MoZr5N5 (C2/m)

This crystal was derived from HfZr5N5 (C2/m) by replacing Hf by Mo.

Method
VASP relaxed the cell in r2SCAN, with PBE PAW potentials (N, Zr_sv, Mo_sv), a 520 eV cutoff, Gaussian smearing of 0.1 eV. A copy was also relaxed with PBEsol (VASP) and the machine-learned potential PET-OMAD-S.

Computing times, on virtual CPUs of a shared Intel Xeon server
Method | k-points | One run
r2SCAN (VASP) | 7×7×5 | 4 min on 4 CPUs
PBEsol (VASP) | 7×7×5 | 3.4 min on 2 CPUs
MS-B86bl (VASP) | 7×7×5 | 3.7 min on 4 CPUs
PET-OMAD-S | n/a | 1.2 s on 1 CPU
One run is the wall time to compute the 11-atom cell from scratch, at fixed geometry with those k-points, plus any analysis of its bands, orbitals and charges, which differs between methods.

The density of states is a broadened average over interpolated bands, and can be 20% or more from the value at the Fermi level itself.

Structure
The crystal is monoclinic (C2/m). Its primitive cell in extended XYZ format, in Å:
11
Lattice="5.0416 -2.2916 -0.0224 5.0416 2.2916 -0.0224 -2.0541 0 6.0979" pbc="T T T"
N 5.042 0 -0.022
N 1.008 0 2.056
N 7.021 0 3.997
N -0.002 0 5.079
N 8.032 0 0.974
Zr -1.027 0 3.049
Zr 1.988 0 4.103
Zr 6.041 0 1.95
Zr 2.984 0 0.956
Zr 5.045 0 5.097
Mo 0 0 0

Stability
At 0 K, PET-OMAD-S finds it unstable, with imaginary vibration at the zone centre (down to 86i cm⁻¹).

Properties
Property | Method and value
Formation energy (eV/atom) | r2SCAN gives −1.502, PBEsol gives −1.507, PET-OMAD-S gives −1.514
Volume per atom (Å³) | r2SCAN gives 12.79, PBEsol gives 12.48, PET-OMAD-S gives 12.45
Bulk modulus (GPa) | PET-OMAD-S gives 215
Density of states within 0.4 eV of E_F (states/eV per atom) | r2SCAN gives 0.49, PBEsol gives 0.50

It has no band gap in r2SCAN, and the states at the Fermi level are mainly Zr d and Mo d.